Crystal record: GaAl3B2Sb6 (P3m1)

This crystal was derived from GaAl3B2As6 (P3m1; itself made from AlAs by substitution) by replacing As by Sb.

We optimised the atoms and lattice with plane-wave r2SCAN in our DFT code, keeping the symmetry. We then ran the hybrid r2SCAN0 (VASP) on the result. For comparison we relaxed it with PBEsol (VASP).

Computing times, on virtual CPUs of a shared AMD EPYC server
Method | k-points | One run
r2SCAN (our DFT code) | 7×7×1 | 61 s on 1 CPU
PBEsol (VASP) | 7×7×1 | not given
r2SCAN+D3(BJ) (our DFT code) | 7×7×1 | 33 s on 1 CPU
mTASK (VASP) | 7×7×1 | not given
r2SCAN0 (VASP) | 4×4×1 | not given
One run is the wall time to compute the 12-atom cell from scratch, at fixed geometry with those k-points, plus any analysis of its bands, orbitals and charges, which differs between methods.

Spin-orbit coupling is left out of the properties listed below, though the crystal holds Sb. r2SCAN0 is a global hybrid on r2SCAN. r2SCAN0 typically makes a semiconductor's gap 0.7 eV too wide.

Trigonal, P3m1 (No. 156), with a = 4.151 Å, c = 20.525 Å
B 1a (0, 0, 0.0087), 1b (1/3, 2/3, 0.1522)
Al 1c (2/3, 1/3, 0.3160), 1a (0, 0, 0.4945), 1b (1/3, 2/3, 0.6731)
Ga 1c (2/3, 1/3, 0.8500)
Sb 1b (1/3, 2/3, 0.0416), 1c (2/3, 1/3, 0.1856), 1a (0, 0, 0.3651), 1b (1/3, 2/3, 0.5437), 1c (2/3, 1/3, 0.7220), 1a (0, 0, 0.8974)

At 0 K, r2SCAN finds no imaginary vibration at the zone centre. In r2SCAN it is unstable against its elements.

Band gap (eV): r2SCAN gives 0.00, r2SCAN0 gives 0.87, PBEsol gives 0.00
Formation energy (eV/atom): r2SCAN gives 0.086, PBEsol gives 0.200
Volume per atom (Å³): r2SCAN gives 25.52, PBEsol gives 25.28
Bulk modulus (GPa): PBEsol gives 62

It has no band gap in r2SCAN.